Relaxed structures: RuNiSi

In RuNiSi, one Ni atom in 12 (next to 3 Ni, 6 Ru and 5 Si) was replaced by Mn, Co or Zn. All runs used one cell of 36 atoms, in which the atoms and the lattice relaxed.

RuNiSi (P3m1), relaxed in PBEsol:
{"group": "P3m1", "cell": {"a": 4.008, "c": 5.061}, "sites": [["Ni", "1b", "1/3", "2/3", 0.8027], ["Ni", "1c", "2/3", "1/3", 0.9932], ["Ru", "1a", 0, 0, 0.1906], ["Ru", "1c", "2/3", "1/3", 0.5067], ["Si", "1a", 0, 0, 0.7079], ["Si", "1b", "1/3", "2/3", 0.2989]]}

Mn substituting for Ni (next to 3 Ni, 6 Ru and 5 Si) in RuNiSi (P3m1), 1 in 12, spin-polarized, relaxed in r2SCAN:
{"group": "P31m", "cell": {"a": 6.971, "c": 10.162}, "sites": [["Mn", "1a", 0, 0, 0.916], ["Ni", "1a", 0, 0, 0.3938], ["Ni", "2b", "1/3", "2/3", 0.4075], ["Ni", "2b", "1/3", "2/3", 0.8971], ["Ni", "3c", 0, 0.3238, 0.4963], ["Ni", "3c", 0, 0.3449, 0.9975], ["Ru", "3c", 0, 0.3162, 0.7539], ["Ru", "3c", 0, 0.3436, 0.2535], ["Ru", "3c", 0, 0.6567, 0.5937], ["Ru", "3c", 0, 0.6779, 0.0953], ["Si", "1a", 0, 0, 0.1653], ["Si", "1a", 0, 0, 0.6347], ["Si", "2b", "1/3", "2/3", 0.1444], ["Si", "2b", "1/3", "2/3", 0.6549], ["Si", "3c", 0, 0.6518, 0.8508], ["Si", "3c", 0, 0.6683, 0.3532]]}

Mn substituting for Ni (next to 3 Ni, 6 Ru and 5 Si) in RuNiSi (P3m1), 1 in 12, spin-polarized, relaxed in PBEsol:
{"group": "P31m", "cell": {"a": 6.953, "c": 10.087}, "sites": [["Mn", "1a", 0, 0, 0.0851], ["Ni", "1a", 0, 0, 0.5968], ["Ni", "2b", "1/3", "2/3", 0.1004], ["Ni", "2b", "1/3", "2/3", 0.5976], ["Ni", "3c", 0, 0.6591, 0.0039], ["Ni", "3c", 0, 0.6655, 0.5044], ["Ru", "3c", 0, 0.3264, 0.9039], ["Ru", "3c", 0, 0.3311, 0.4073], ["Ru", "3c", 0, 0.6624, 0.7474], ["Ru", "3c", 0, 0.6667, 0.2478], ["Si", "1a", 0, 0, 0.34], ["Si", "1a", 0, 0, 0.8429], ["Si", "2b", "1/3", "2/3", 0.3513], ["Si", "2b", "1/3", "2/3", 0.8541], ["Si", "3c", 0, 0.3317, 0.6481], ["Si", "3c", 0, 0.3325, 0.1468]]}

Co substituting for Ni (next to 3 Ni, 6 Ru and 5 Si) in RuNiSi (P3m1), 1 in 12, relaxed in r2SCAN:
{"group": "P31m", "cell": {"a": 6.952, "c": 10.127}, "sites": [["Co", "1a", 0, 0, 0.0941], ["Ni", "1a", 0, 0, 0.5981], ["Ni", "2b", "1/3", "2/3", 0.0993], ["Ni", "2b", "1/3", "2/3", 0.5967], ["Ni", "3c", 0, 0.6617, 0.0037], ["Ni", "3c", 0, 0.6669, 0.5038], ["Ru", "3c", 0, 0.3299, 0.9057], ["Ru", "3c", 0, 0.3327, 0.4063], ["Ru", "3c", 0, 0.6639, 0.7463], ["Ru", "3c", 0, 0.6662, 0.2466], ["Si", "1a", 0, 0, 0.3436], ["Si", "1a", 0, 0, 0.8492], ["Si", "2b", "1/3", "2/3", 0.3498], ["Si", "2b", "1/3", "2/3", 0.8517], ["Si", "3c", 0, 0.3289, 0.1467], ["Si", "3c", 0, 0.3323, 0.6476]]}

Co substituting for Ni (next to 3 Ni, 6 Ru and 5 Si) in RuNiSi (P3m1), 1 in 12, relaxed in PBEsol:
{"group": "P31m", "cell": {"a": 6.942, "c": 10.105}, "sites": [["Co", "1a", 0, 0, 0.9036], ["Ni", "1a", 0, 0, 0.4032], ["Ni", "2b", "1/3", "2/3", 0.4017], ["Ni", "2b", "1/3", "2/3", 0.9009], ["Ni", "3c", 0, 0.3346, 0.4964], ["Ni", "3c", 0, 0.3369, 0.9963], ["Ru", "3c", 0, 0.3347, 0.2533], ["Ru", "3c", 0, 0.3358, 0.7531], ["Ru", "3c", 0, 0.6688, 0.5945], ["Ru", "3c", 0, 0.6689, 0.0952], ["Si", "1a", 0, 0, 0.1491], ["Si", "1a", 0, 0, 0.6571], ["Si", "2b", "1/3", "2/3", 0.1483], ["Si", "2b", "1/3", "2/3", 0.6488], ["Si", "3c", 0, 0.6675, 0.353], ["Si", "3c", 0, 0.671, 0.854]]}

Zn substituting for Ni (next to 3 Ni, 6 Ru and 5 Si) in RuNiSi (P3m1), 1 in 12, relaxed in r2SCAN:
{"group": "P31m", "cell": {"a": 6.962, "c": 10.211}, "sites": [["Ni", "1a", 0, 0, 0.3902], ["Ni", "2b", "1/3", "2/3", 0.4072], ["Ni", "2b", "1/3", "2/3", 0.8974], ["Ni", "3c", 0, 0.3209, 0.4963], ["Ni", "3c", 0, 0.3383, 0.9974], ["Ru", "3c", 0, 0.3159, 0.7543], ["Ru", "3c", 0, 0.3416, 0.2535], ["Ru", "3c", 0, 0.6545, 0.5947], ["Ru", "3c", 0, 0.6731, 0.0956], ["Si", "1a", 0, 0, 0.1648], ["Si", "1a", 0, 0, 0.6262], ["Si", "2b", "1/3", "2/3", 0.1465], ["Si", "2b", "1/3", "2/3", 0.6547], ["Si", "3c", 0, 0.6472, 0.8507], ["Si", "3c", 0, 0.6669, 0.3548], ["Zn", "1a", 0, 0, 0.9152]]}

Zn substituting for Ni (next to 3 Ni, 6 Ru and 5 Si) in RuNiSi (P3m1), 1 in 12, relaxed in PBEsol:
{"group": "P31m", "cell": {"a": 6.953, "c": 10.182}, "sites": [["Ni", "1a", 0, 0, 0.61], ["Ni", "2b", "1/3", "2/3", 0.1033], ["Ni", "2b", "1/3", "2/3", 0.5935], ["Ni", "3c", 0, 0.6617, 0.0024], ["Ni", "3c", 0, 0.6784, 0.5034], ["Ru", "3c", 0, 0.3271, 0.9035], ["Ru", "3c", 0, 0.345, 0.4045], ["Ru", "3c", 0, 0.6588, 0.7468], ["Ru", "3c", 0, 0.6838, 0.2461], ["Si", "1a", 0, 0, 0.3732], ["Si", "1a", 0, 0, 0.836], ["Si", "2b", "1/3", "2/3", 0.3464], ["Si", "2b", "1/3", "2/3", 0.8539], ["Si", "3c", 0, 0.3334, 0.6448], ["Si", "3c", 0, 0.3522, 0.1487], ["Zn", "1a", 0, 0, 0.0858]]}
